Relaxed structures: Ba2GeO4

A uniaxial stress strained Ba2GeO4 along [001]. Positive strain is tensile. The atoms and the rest of the lattice relaxed, so that the only stress is the imposed one.

Ba2GeO4 (I4/mmm), relaxed in LDA (VASP):
{"group": "I4/mmm", "cell": {"a": 3.935, "c": 12.808}, "sites": [["Ba", "4e", 0, 0, 0.3553], ["Ge", "2a", 0, 0, 0], ["O", "4c", 0, 0.5, 0], ["O", "4e", 0, 0, 0.1458]]}

Ba2GeO4 (I4/mmm), relaxed in HISS (our DFT code):
{"group": "I4/mmm", "cell": {"a": 3.957, "c": 13.005}, "sites": [["Ba", "4e", 0, 0, 0.3567], ["Ge", "2a", 0, 0, 0], ["O", "4c", 0, 0.5, 0], ["O", "4e", 0, 0, 0.142]]}

Ba2GeO4 (I4/mmm), relaxed in PBEsol+D3 (SIESTA):
{"group": "I4/mmm", "cell": {"a": 3.989, "c": 12.909}, "sites": [["Ba", "4e", 0, 0, 0.3558], ["Ge", "2a", 0, 0, 0], ["O", "4c", 0, 0.5, 0], ["O", "4e", 0, 0, 0.1473]]}

Ba2GeO4 (I4/mmm), -1% uniaxial strain along [001], relaxed in HSE06 (our DFT code):
{"group": "I4/mmm", "cell": {"a": 3.993, "c": 12.907}, "sites": [["Ba", "4e", 0, 0, 0.3568], ["Ge", "2a", 0, 0, 0], ["O", "4c", 0, 0.5, 0], ["O", "4e", 0, 0, 0.1436]]}

Ba2GeO4 (I4/mmm), -1% uniaxial strain along [001], relaxed in PBEsol (our DFT code):
{"group": "I4/mmm", "cell": {"a": 3.989, "c": 12.789}, "sites": [["Ba", "4e", 0, 0, 0.356], ["Ge", "2a", 0, 0, 0], ["O", "4c", 0, 0.5, 0], ["O", "4e", 0, 0, 0.1461]]}

Ba2GeO4 (I4/mmm), -1% uniaxial strain along [001], relaxed in r2SCAN (our DFT code):
{"group": "I4/mmm", "cell": {"a": 4.004, "c": 12.916}, "sites": [["Ba", "4e", 0, 0, 0.3561], ["Ge", "2a", 0, 0, 0], ["O", "4c", 0, 0.5, 0], ["O", "4e", 0, 0, 0.144]]}

Ba2GeO4 (I4/mmm), -1% uniaxial strain along [001], relaxed in HISS (our DFT code):
{"group": "I4/mmm", "cell": {"a": 3.968, "c": 12.875}, "sites": [["Ba", "4e", 0, 0, 0.3563], ["Ge", "2a", 0, 0, 0], ["O", "4c", 0, 0.5, 0], ["O", "4e", 0, 0, 0.1429]]}

Ba2GeO4 (I4/mmm), +1% uniaxial strain along [001], relaxed in HSE06 (our DFT code):
{"group": "I4/mmm", "cell": {"a": 3.972, "c": 13.168}, "sites": [["Ba", "4e", 0, 0, 0.3577], ["Ge", "2a", 0, 0, 0], ["O", "4c", 0, 0.5, 0], ["O", "4e", 0, 0, 0.1419]]}

Ba2GeO4 (I4/mmm), +1% uniaxial strain along [001], relaxed in PBEsol (our DFT code):
{"group": "I4/mmm", "cell": {"a": 3.967, "c": 13.047}, "sites": [["Ba", "4e", 0, 0, 0.3567], ["Ge", "2a", 0, 0, 0], ["O", "4c", 0, 0.5, 0], ["O", "4e", 0, 0, 0.1445]]}

Ba2GeO4 (I4/mmm), +1% uniaxial strain along [001], relaxed in r2SCAN (our DFT code):
{"group": "I4/mmm", "cell": {"a": 3.983, "c": 13.177}, "sites": [["Ba", "4e", 0, 0, 0.3569], ["Ge", "2a", 0, 0, 0], ["O", "4c", 0, 0.5, 0], ["O", "4e", 0, 0, 0.1423]]}

Ba2GeO4 (I4/mmm), +1% uniaxial strain along [001], relaxed in HISS (our DFT code):
{"group": "I4/mmm", "cell": {"a": 3.948, "c": 13.135}, "sites": [["Ba", "4e", 0, 0, 0.3572], ["Ge", "2a", 0, 0, 0], ["O", "4c", 0, 0.5, 0], ["O", "4e", 0, 0, 0.1412]]}

Ba2GeO4 (I4/mmm), +2% uniaxial strain along [001], relaxed in HSE06 (our DFT code):
{"group": "I4/mmm", "cell": {"a": 3.963, "c": 13.298}, "sites": [["Ba", "4e", 0, 0, 0.3584], ["Ge", "2a", 0, 0, 0], ["O", "4c", 0, 0.5, 0], ["O", "4e", 0, 0, 0.1409]]}

Ba2GeO4 (I4/mmm), +2% uniaxial strain along [001], relaxed in PBEsol (our DFT code):
{"group": "I4/mmm", "cell": {"a": 3.958, "c": 13.176}, "sites": [["Ba", "4e", 0, 0, 0.3571], ["Ge", "2a", 0, 0, 0], ["O", "4c", 0, 0.5, 0], ["O", "4e", 0, 0, 0.1436]]}

Ba2GeO4 (I4/mmm), +2% uniaxial strain along [001], relaxed in r2SCAN (our DFT code):
{"group": "I4/mmm", "cell": {"a": 3.973, "c": 13.307}, "sites": [["Ba", "4e", 0, 0, 0.3574], ["Ge", "2a", 0, 0, 0], ["O", "4c", 0, 0.5, 0], ["O", "4e", 0, 0, 0.1414]]}

Ba2GeO4 (I4/mmm), +2% uniaxial strain along [001], relaxed in LDA (VASP):
{"group": "I4/mmm", "cell": {"a": 3.915, "c": 13.063}, "sites": [["Ba", "4e", 0, 0, 0.356], ["Ge", "2a", 0, 0, 0], ["O", "4c", 0, 0.5, 0], ["O", "4e", 0, 0, 0.1443]]}

Ba2GeO4 (I4/mmm), +2% uniaxial strain along [001], relaxed in HISS (our DFT code):
{"group": "I4/mmm", "cell": {"a": 3.939, "c": 13.265}, "sites": [["Ba", "4e", 0, 0, 0.3578], ["Ge", "2a", 0, 0, 0], ["O", "4c", 0, 0.5, 0], ["O", "4e", 0, 0, 0.1402]]}

Ba2GeO4 (I4/mmm), +2% uniaxial strain along [001], relaxed in PBEsol+D3 (SIESTA):
{"group": "I4/mmm", "cell": {"a": 3.97, "c": 13.165}, "sites": [["Ba", "4e", 0, 0, 0.3564], ["Ge", "2a", 0, 0, 0], ["O", "4c", 0, 0.5, 0], ["O", "4e", 0, 0, 0.1458]]}

Ba2GeO4 (I4/mmm), +2% uniaxial strain along [001], other dimensions held, relaxed in HSE06 (our DFT code):
{"group": "I4/mmm", "cell": {"a": 3.982, "c": 13.298}, "sites": [["Ba", "4e", 0, 0, 0.3588], ["Ge", "2a", 0, 0, 0], ["O", "4c", 0, 0.5, 0], ["O", "4e", 0, 0, 0.1406]]}

Ba2GeO4 (I4/mmm), +2% uniaxial strain along [001], other dimensions held, relaxed in PBEsol (our DFT code):
{"group": "I4/mmm", "cell": {"a": 3.978, "c": 13.176}, "sites": [["Ba", "4e", 0, 0, 0.3576], ["Ge", "2a", 0, 0, 0], ["O", "4c", 0, 0.5, 0], ["O", "4e", 0, 0, 0.1434]]}

Ba2GeO4 (I4/mmm), +2% uniaxial strain along [001], other dimensions held, relaxed in r2SCAN (our DFT code):
{"group": "I4/mmm", "cell": {"a": 3.993, "c": 13.307}, "sites": [["Ba", "4e", 0, 0, 0.3579], ["Ge", "2a", 0, 0, 0], ["O", "4c", 0, 0.5, 0], ["O", "4e", 0, 0, 0.1412]]}

Ba2GeO4 (I4/mmm), +2% uniaxial strain along [001], other dimensions held, relaxed in HISS (our DFT code):
{"group": "I4/mmm", "cell": {"a": 3.957, "c": 13.265}, "sites": [["Ba", "4e", 0, 0, 0.3583], ["Ge", "2a", 0, 0, 0], ["O", "4c", 0, 0.5, 0], ["O", "4e", 0, 0, 0.14]]}
